Relaxed structures: MgHgB4C4

One point defect at a time was put into MgHgB4C4: B vacancy (site 2 of 2); C vacancy (site 1 of 2); Hg vacancy. The perfect cell has 40 atoms. Its lattice was held, and the atoms relaxed.

A neutral B vacancy (site 2 of 2) in MgHgB4C4 (P2/m), 40-atom cell, relaxed in PBE (VASP):
39
Lattice="-4.61 -5.4863 -0.4163 4.61 -5.4863 0.4163 -3.8384 0 9.5961" pbc="T T T"
Mg -1.601 -5.486 0.254
B -4.057 -6.875 1.542
C -3.441 -5.486 1.531
B -4.057 -4.098 1.542
C -0.996 -9.638 1.636
C -0.996 -1.334 1.636
B -1.825 -8.282 1.66
B -1.825 -2.691 1.66
C -0.949 -7.073 1.761
C -0.949 -3.9 1.761
C 1.251 -8.203 2.024
C 1.251 -2.77 2.024
B 0.493 -6.814 2.081
C 1.272 -5.486 2.13
B 2.799 -5.486 2.094
B 0.493 -4.158 2.081
Hg -2.11 -6.87 4.658
Hg -2.11 -4.102 4.658
Hg -1.621 -9.583 4.998
Hg -1.621 -1.39 4.998
C -5.003 -8.213 7.509
C -5.003 -2.759 7.509
B -4.275 -6.845 7.569
B -6.609 -5.486 7.587
C -5.03 -5.486 7.605
B -4.275 -4.128 7.569
B -1.965 -8.231 7.933
C -2.709 -6.858 7.864
B 0.322 -6.866 7.945
B -1.982 -5.486 7.922
C -0.398 -5.486 7.871
C -2.709 -4.115 7.864
B 0.322 -4.107 7.945
B -1.965 -2.741 7.933
C -2.74 -9.597 7.973
C -2.74 -1.375 7.973
Mg -3.692 -8.104 9.559
Mg -3.692 -2.868 9.559
Mg 0.584 -5.486 9.925

A neutral C vacancy (site 1 of 2) in MgHgB4C4 (P2/m), 40-atom cell, relaxed in PBE (VASP):
39
Lattice="-4.61 -5.4863 -0.4163 4.61 -5.4863 0.4163 -3.8384 0 9.5961" pbc="T T T"
C -1.181 -9.601 1.517
B -1.982 -8.274 1.527
C -1.16 -6.907 1.522
C -1.16 -1.322 1.522
B -2.235 -5.955 1.64
B -2.235 -2.274 1.64
C -3.565 -5.46 1.666
B 2.628 -5.442 1.943
B 0.303 -9.601 1.98
B 0.314 -6.876 2.004
C 1.053 -5.522 1.998
C 1.053 -2.708 1.998
B 0.314 -1.354 2.004
C 1.045 -8.256 2.082
B 0.781 -4.115 2.07
Hg -1.192 -9.601 5.039
Hg -1.187 -4.115 4.989
Hg -1.177 -6.863 5.1
Hg -1.177 -1.367 5.1
C -5.072 -8.227 7.452
B -4.352 -6.852 7.541
B -6.666 -5.485 7.577
C -5.09 -5.485 7.572
B -4.362 -4.115 7.629
C -5.09 -2.745 7.572
C -0.462 -5.489 7.868
B 0.264 -4.115 7.904
C -2.811 -9.601 7.98
B -2.056 -8.231 7.993
C -2.801 -6.859 7.963
B 0.258 -6.863 7.957
B -2.039 -5.486 7.957
C -2.793 -4.115 7.992
B -2.039 -2.744 7.957
C -2.801 -1.371 7.963
Mg -3.933 -8.255 9.519
Mg -3.81 -5.538 9.54
Mg -3.81 -2.692 9.54
Mg 0.677 -5.461 9.935
